Relaxed structures: PtIrGeSi

A uniaxial stress strained PtIrGeSi along [010]. Positive strain is tensile. Indices refer to the conventional cell of the ordered crystal (Pmn21). The atoms and the rest of the lattice relaxed, so that the only stress is the imposed one.

PtIrGeSi (Pmn21), -2% uniaxial strain along [010], relaxed in PBEsol (VASP):
{"group": "Pmn2_1", "cell": {"a": 3.624, "b": 5.391, "c": 6.132}, "sites": [["Ge", "2a", 0, 0.9345, 0.4178], ["Ir", "2a", 0, 0.744, 0.7992], ["Pt", "2a", 0, 0.257, 0.6975], ["Si", "2a", 0, 0.4313, 0.0856]]}

PtIrGeSi (Pmn21), -1% uniaxial strain along [010], relaxed in PBEsol (VASP):
{"group": "Pmn2_1", "cell": {"a": 3.612, "b": 5.446, "c": 6.113}, "sites": [["Ge", "2a", 0, 0.9349, 0.4182], ["Ir", "2a", 0, 0.7432, 0.7995], ["Pt", "2a", 0, 0.2573, 0.6972], ["Si", "2a", 0, 0.4311, 0.0851]]}

PtIrGeSi (Pmn21), +1% uniaxial strain along [010], relaxed in PBEsol (VASP):
{"group": "Pmn2_1", "cell": {"a": 3.587, "b": 5.556, "c": 6.077}, "sites": [["Ge", "2a", 0, 0.9358, 0.419], ["Ir", "2a", 0, 0.7415, 0.8003], ["Pt", "2a", 0, 0.2577, 0.6963], ["Si", "2a", 0, 0.4309, 0.0844]]}

PtIrGeSi (Pmn21), +2% uniaxial strain along [010], relaxed in PBEsol (VASP):
{"group": "Pmn2_1", "cell": {"a": 3.571, "b": 5.611, "c": 6.062}, "sites": [["Ge", "2a", 0, 0.9362, 0.4197], ["Ir", "2a", 0, 0.7406, 0.8008], ["Pt", "2a", 0, 0.2581, 0.6957], ["Si", "2a", 0, 0.4307, 0.0838]]}

PtIrGeSi (Pmn21), +2% uniaxial strain along [010], other dimensions held, relaxed in PBEsol (VASP):
{"group": "Pmn2_1", "cell": {"a": 3.599, "b": 5.611, "c": 6.095}, "sites": [["Ge", "2a", 0, 0.9368, 0.4191], ["Ir", "2a", 0, 0.7394, 0.7998], ["Pt", "2a", 0, 0.2566, 0.6966], ["Si", "2a", 0, 0.4315, 0.0844]]}
